Relaxed structures: AgFeO2

One point defect at a time was put into AgFeO2: Fe vacancy; Ag vacancy. The perfect cell has 28 atoms. Its lattice was held, and the atoms relaxed.

AgFeO2 (R-3m), spin-polarized, relaxed in PBEsol (Quantum ESPRESSO):
{"group": "R-3m", "cell": {"a": 2.812, "c": 18.944}, "sites": [["Ag", "3a", 0, 0, 0], ["Fe", "3b", 0, 0, 0.5], ["O", "6c", 0, 0, 0.1141]]}

A neutral Fe vacancy in AgFeO2 (R-3m), 28-atom cell, spin-polarized, relaxed in PBEsol (Quantum ESPRESSO):
{"group": "R-3", "cell": {"a": 7.439, "c": 18.944}, "sites": [["Ag", "3a", 0, 0, 0], ["Ag", "18f", 0.0482, 0.2392, 0.666], ["Fe", "18f", 0.0529, 0.2487, 0.1667], ["O", "6c", 0, 0, 0.1168], ["O", "18f", 0.0446, 0.2356, 0.7801], ["O", "18f", 0.0547, 0.2613, 0.5549]]}

A neutral Ag vacancy in AgFeO2 (R-3m), 28-atom cell, spin-polarized, relaxed in PBEsol (Quantum ESPRESSO):
{"group": "R-3", "cell": {"a": 7.439, "c": 18.944}, "sites": [["Ag", "18f", 0.0501, 0.2414, 0.6663], ["Fe", "3b", 0, 0, 0.5], ["Fe", "18f", 0.0486, 0.2348, 0.1663], ["O", "6c", 0, 0, 0.1146], ["O", "18f", 0.0475, 0.2388, 0.5526], ["O", "18f", 0.0501, 0.2414, 0.7802]]}
